Triclinic Cs3RbPd2Te2Se2 from first principles

Cs3RbPd2Te2Se2 was built from Cs2PdTe2 (Immm) by replacing 25% of the Cs by Rb in an ordered pattern, then replacing 50% of the Te by Se in an ordered pattern.

How was it computed?
The geometry is from r2SCAN (our DFT code, 500 eV cutoff). Single-point runs followed with the hybrid HSE06 (our DFT code). Values from PBEsol (our DFT code) follow a separate relaxation.

Computing times, on virtual CPUs of a shared AMD EPYC server
Method | k-points | One run
r2SCAN (our DFT code) | 4×4×4 | 3.2 min on 1 CPU
PBEsol (our DFT code) | 4×4×4 | 95 s on 1 CPU
r2SCAN+rVV10 (VASP) | 4×4×4 | not given
HSE06 (our DFT code) | 2×2×2 | 72 s on 1 CPU
DD-PBE0 (our DFT code) | 2×2×2 | 62 s on 1 CPU
One run is the wall time to compute the 10-atom cell from scratch, at fixed geometry with those k-points, plus any analysis of its bands, orbitals and charges, which differs between methods. One run of DD-PBE0 (our DFT code) leaves out the run for its permittivity.

Spin-orbit coupling is left out of the properties listed below, though the crystal holds Te. A review of the runs doubts the mean static permittivity from r2SCAN (our DFT code), as the k-mesh, or the interpolation on it, may be too coarse.

What does the calculation predict?
Property | Method and value
Band gap (eV) | r2SCAN gives 1.06, HSE06 gives 1.50, PBEsol gives 0.78
Formation energy (eV/atom) | r2SCAN gives −0.999, PBEsol gives −0.847
Volume per atom (Å³) | r2SCAN gives 35.16, PBEsol gives 33.50
Mean static permittivity | r2SCAN gives 9.8
Bulk modulus (GPa) | PBEsol gives 25
Harmonic-mean hole mass (m_e) | r2SCAN gives 1.33, PBEsol gives 1.05

In r2SCAN the gap is indirect; the valence edge is mainly Se p, Te p and Pd d.

What is known of its stability?
At 0 K, r2SCAN finds no imaginary vibration at the zone centre. Its r2SCAN energy of mixing from Cs3RbPd2Te4 and Cs3RbPd2Se4 in the C2 structure is +15 meV/atom.

Where are the atoms?
Triclinic, P1 (No. 1), with a = 7.056 Å, b = 7.121 Å, c = 7.931 Å, α = 106.6°, β = 106.5°, γ = 100.2°
Pd (0.003, 0.002, 0.253), (0.997, 0.996, 0.750)
Se (0.801, 0.809, 0.400), (0.199, 0.186, 0.096)
Te (0.788, 0.779, 0.894), (0.213, 0.222, 0.616)
Rb (0.311, 0.707, 0.008)
Cs (0.298, 0.691, 0.482), (0.705, 0.307, 0.015), (0.685, 0.300, 0.486)